Relaxed structures: TaNbO4

In TaNbO4, every Nb atom was replaced by V, Mo or W. Each began in the structure of TaNbO4, and the atoms and the lattice relaxed within its symmetry.

TaVO4 (P-421m), held on the lattice of TaNbO4, spin-polarized, relaxed in PBEsol (VASP):
{"group": "P-42_1m", "cell": {"a": 4.927, "c": 5.771}, "sites": [["O", "4e", 0.2008, 0.7008, 0.6234], ["O", "4e", 0.201, 0.701, 0.1273], ["Ta", "2c", 0, 0.5, 0.3666], ["V", "2c", 0, 0.5, 0.8808]]}
